Relaxed structures: Zr6RhSb2

In Zr6RhSb2, one Sb atom in 6 was replaced by In or Pb. All runs used one cell of 27 atoms, in which the atoms and the lattice relaxed.

In substituting for Sb in Zr6RhSb2 (P31m), 1 in 6, relaxed in r2SCAN:
{"group": "R3", "cell": {"a": 13.715, "c": 10.846}, "sites": [["In", "3a", 0, 0, 0.5001], ["Rh", "9b", 0.0008, 0.6673, 0], ["Sb", "3a", 0, 0, 0.1725], ["Sb", "3a", 0, 0, 0.8275], ["Sb", "9b", 0.001, 0.3333, 0.8333], ["Zr", "9b", 0.0822, 0.5836, 0.1669], ["Zr", "9b", 0.0824, 0.8329, 0.1675], ["Zr", "9b", 0.0826, 0.8326, 0.8323], ["Zr", "9b", 0.1957, 0.4647, 0.3324], ["Zr", "9b", 0.1959, 0.062, 0.9999], ["Zr", "9b", 0.1961, 0.4647, 0.001]]}

In substituting for Sb in Zr6RhSb2 (P31m), 1 in 6, relaxed in PBEsol:
{"group": "R3", "cell": {"a": 13.58, "c": 10.712}, "sites": [["In", "3a", 0, 0, 0.8334], ["Rh", "9b", 0.0008, 0.6673, 0.3334], ["Sb", "3a", 0, 0, 0.1611], ["Sb", "3a", 0, 0, 0.5056], ["Sb", "9b", 0.001, 0.3334, 0.1666], ["Zr", "9b", 0.0828, 0.5829, 0.5004], ["Zr", "9b", 0.083, 0.8339, 0.5008], ["Zr", "9b", 0.0831, 0.8336, 0.1654], ["Zr", "9b", 0.1959, 0.0622, 0.3333], ["Zr", "9b", 0.196, 0.4646, 0.6661], ["Zr", "9b", 0.1963, 0.4646, 0.3341]]}

Pb substituting for Sb in Zr6RhSb2 (P31m), 1 in 6, relaxed in r2SCAN:
{"group": "R3", "cell": {"a": 13.665, "c": 10.959}, "sites": [["Pb", "3a", 0, 0, 0.4999], ["Rh", "9b", 0, 0.6671, 0.3334], ["Sb", "3a", 0, 0, 0.1681], ["Sb", "3a", 0, 0, 0.8319], ["Sb", "9b", 0.0006, 0.3336, 0.1666], ["Zr", "9b", 0.0816, 0.5838, 0.1671], ["Zr", "9b", 0.0823, 0.8322, 0.1668], ["Zr", "9b", 0.0829, 0.5837, 0.4994], ["Zr", "9b", 0.1966, 0.466, 0.3355], ["Zr", "9b", 0.1966, 0.466, 0.998], ["Zr", "9b", 0.1974, 0.0625, 0.9999]]}

Pb substituting for Sb in Zr6RhSb2 (P31m), 1 in 6, relaxed in PBEsol:
{"group": "R3", "cell": {"a": 13.544, "c": 10.812}, "sites": [["Pb", "3a", 0, 0, 0.5], ["Rh", "9b", 0.0005, 0.6669, 0], ["Sb", "3a", 0, 0, 0.1683], ["Sb", "3a", 0, 0, 0.8318], ["Sb", "9b", 0.0006, 0.3335, 0.1667], ["Zr", "9b", 0.082, 0.5832, 0.1671], ["Zr", "9b", 0.0828, 0.8332, 0.167], ["Zr", "9b", 0.0834, 0.5832, 0.4991], ["Zr", "9b", 0.1966, 0.4656, 0.998], ["Zr", "9b", 0.1966, 0.4655, 0.3355], ["Zr", "9b", 0.1974, 0.0626, 0.9999]]}
